Relaxed structures: NiAs

One point defect at a time was put into NiAs: Ni vacancy; As vacancy; Ni-on-As antisite. The perfect cell has 32 atoms. Its lattice was held, and the atoms relaxed.

A neutral Ni vacancy in NiAs (P63/mmc), 32-atom cell, relaxed in PBE (VASP):
{"group": "P-3m1", "cell": {"a": 7.296, "c": 10.099}, "sites": [["As", "2d", "1/3", "2/3", 0.3743], ["As", "2d", "1/3", "2/3", 0.8709], ["As", "6i", 0.1652, 0.3303, 0.6271], ["As", "6i", 0.1663, 0.3326, 0.1234], ["Ni", "1b", 0, 0, 0.5], ["Ni", "2c", 0, 0, 0.238], ["Ni", "3e", 0, 0.5, 0], ["Ni", "3f", 0, 0.5, 0.5], ["Ni", "6i", 0.0087, 0.5043, 0.251]]}

A neutral As vacancy in NiAs (P63/mmc), 32-atom cell, relaxed in PBE (VASP):
{"group": "P-6m2", "cell": {"a": 7.296, "c": 10.099}, "sites": [["As", "1b", 0, 0, 0.5], ["As", "2h", "1/3", "2/3", 0.2659], ["As", "3j", 0.0038, 0.5019, 0], ["As", "3k", 0.5033, 0.0066, 0.5], ["As", "6n", 0.3279, 0.164, 0.2398], ["Ni", "2i", "2/3", "1/3", 0.1227], ["Ni", "2i", "2/3", "1/3", 0.3698], ["Ni", "6n", 0.162, 0.324, 0.3763], ["Ni", "6n", 0.1786, 0.3572, 0.1295]]}

A neutral Ni-on-As antisite in NiAs (P63/mmc), 32-atom cell, relaxed in PBE (VASP):
{"group": "P-6m2", "cell": {"a": 7.296, "c": 10.099}, "sites": [["As", "1b", 0, 0, 0.5], ["As", "2h", "1/3", "2/3", 0.2528], ["As", "3j", 0.0002, 0.5001, 0], ["As", "3k", 0.5012, 0.0025, 0.5], ["As", "6n", 0.3281, 0.164, 0.2415], ["Ni", "1a", 0, 0, 0], ["Ni", "2i", "2/3", "1/3", 0.1247], ["Ni", "2i", "2/3", "1/3", 0.3731], ["Ni", "6n", 0.1654, 0.3308, 0.3751], ["Ni", "6n", 0.1699, 0.3399, 0.1251]]}
